Ag4Sc4CdIn3Al4 (Immm)

This crystal was modelled from MgScInAl (Pmmm) by replacing Mg by Ag, then replacing 25% of the In by Cd in an ordered pattern.

We optimised the atoms and lattice with plane-wave r2SCAN in VASP, keeping the symmetry. For comparison we relaxed it with PBEsol (VASP) and the machine-learned potential PET-MAD-S 1.6.

Computing times, on virtual CPUs of a shared AMD EPYC server
Method | k-points | One run
r2SCAN (VASP) | 5×5×5 | 3.9 min on 8 CPUs
PBEsol (VASP) | 5×5×5 | 3.9 min on 4 CPUs
r2SCAN-L (VASP) | 5×5×5 | 7 min on 4 CPUs
PET-MAD-S 1.6 | n/a | under 1 s on 1 CPU
One run is the wall time to compute the 16-atom cell from scratch, at fixed geometry with those k-points, plus any analysis of its bands, orbitals and charges, which differs between methods.

The density of states is a broadened average over interpolated bands, and can be 20% or more from the value at the Fermi level itself.

Formation energy (eV/atom): r2SCAN gives −0.306, PBEsol gives −0.319, PET-MAD-S 1.6 gives −0.311
Volume per atom (Å³): r2SCAN gives 19.29, PBEsol gives 18.79, PET-MAD-S 1.6 gives 19.34
Bulk modulus (GPa): PET-MAD-S 1.6 gives 76
Density of states within 0.4 eV of E_F (states/eV per atom): r2SCAN gives 0.54, PBEsol gives 0.57

It has no band gap in r2SCAN.

At 0 K, PET-MAD-S 1.6 finds a vibration that is very soft or unstable.

data_Ag4Sc4CdIn3Al4
_symmetry_space_group_name_H-M 'Immm'
_symmetry_Int_Tables_number 71
_cell_length_a 8.465
_cell_length_b 8.503
_cell_length_c 8.578
_cell_angle_alpha 90
_cell_angle_beta 90
_cell_angle_gamma 90
loop_
_atom_site_label
_atom_site_fract_x
_atom_site_fract_y
_atom_site_fract_z
Ag1 0.2515 0.2493 0
Al1 0.2521 0 0.2461
Sc1 0 0.249 0.2488
Cd1 0.5 0 0
In1 0 0 0.5
In2 0 0.5 0
In3 0 0 0